Relaxed structures: Fe3Co5Pd2

In Fe3Co5Pd2, every Fe atom was replaced by Mn or Pt. Each began in the structure of Fe3Co5Pd2, and the atoms and the lattice relaxed within its symmetry.

Pt3Co5Pd2 (P3m1), held on the lattice of Fe3Co5Pd2, spin-polarized, relaxed in r2SCAN (VASP):
{"group": "P3m1", "cell": {"a": 2.608, "c": 20.639}, "sites": [["Co", "1b", "1/3", "2/3", 0.064], ["Co", "1b", "1/3", "2/3", 0.2396], ["Co", "1b", "1/3", "2/3", 0.4417], ["Co", "1c", "2/3", "1/3", 0.1518], ["Co", "1c", "2/3", "1/3", 0.7524], ["Pd", "1b", "1/3", "2/3", 0.6544], ["Pd", "1b", "1/3", "2/3", 0.8503], ["Pt", "1c", "2/3", "1/3", 0.3408], ["Pt", "1c", "2/3", "1/3", 0.541], ["Pt", "1c", "2/3", "1/3", 0.9639]]}
